Orthorhombic Zn3Ge3P4I4 from first principles

Zn3Ge3P4I4 was derived from Zn3Ge3P4Cl4 (Imm2; itself made from In3S4 by substitution) by replacing Cl by I.

How was it computed?
We optimised the atoms and lattice with plane-wave PBE in VASP, keeping the symmetry.

Computing times, on virtual CPUs of a shared server
Method | k-points | One run
PBE (VASP) | 5×5×5 | 3.6 min on 4 CPUs
One run is the wall time to compute the 14-atom cell from scratch, at fixed geometry with those k-points, plus any analysis of its bands, orbitals and charges, which differs between methods.

An atom moved by 0.8 Å as the cell relaxed, so its bonds may not be those that it was built with. A machine-learned potential finds that this structure, once disturbed, distorts and gains at least 98 meV per atom. The density of states is a broadened average over interpolated bands, and can be 20% or more from the value at the Fermi level itself. The formation energy's elemental references include the I2 molecule and orthorhombic P.

Where are the atoms?
The crystal is orthorhombic (Imm2). Its primitive cell in POSCAR format:
Zn3Ge3P4I4
1.0
-3.9305 4.0131 5.9305
3.9305 -4.0131 5.9305
3.9305 4.0131 -5.9305
P I Zn Ge
4 4 3 3
Direct
0.6581 0.3029 0.6448
0.0954 0.3023 0.2069
0.6581 0.0133 0.3552
0.0954 0.8886 0.7931
0.1954 0.4162 0.7793
0.6369 0.4162 0.2207
0.0788 0.8239 0.2549
0.569 0.8239 0.7451
0.1308 0.6308 0.5
0.3426 0.1171 0.2255
0.8915 0.1171 0.7745
0.888 0.629 0.741
0.888 0.1469 0.259
0.6219 0.6219 0

What does the calculation predict?
Method | Formation energy (eV/atom) | Volume per atom (Å³) | Density of states within 0.4 eV of E_F (states/eV per atom)
PBE | −0.001 | 26.73 | 0.32

It has no band gap in PBE. The machine-learned potential SevenNet-0 has no result, as it relaxes the crystal to another structure.